Relaxed structures: TaNbMo2

In TaNbMo2, every Nb atom was replaced by Ti or W. Each began in the structure of TaNbMo2, and the atoms and the lattice relaxed within its symmetry.

TaTiMo2 (Cmm2), relaxed in PBEsol (VASP):
{"group": "Cmm2", "cell": {"a": 3.17, "b": 4.564, "c": 8.862}, "sites": [["Mo", "2a", 0, 0, 0.4924], ["Mo", "2b", 0, 0.5, 0.2525], ["Ta", "2b", 0, 0.5, 0.7456], ["Ti", "2a", 0, 0, 0.0095]]}

TaWMo2 (Cmm2), relaxed in PBEsol (VASP):
{"group": "Cmm2", "cell": {"a": 3.167, "b": 4.507, "c": 8.933}, "sites": [["Mo", "2a", 0, 0, 0.4942], ["Mo", "2b", 0, 0.5, 0.251], ["Ta", "2b", 0, 0.5, 0.7488], ["W", "2a", 0, 0, 0.0059]]}
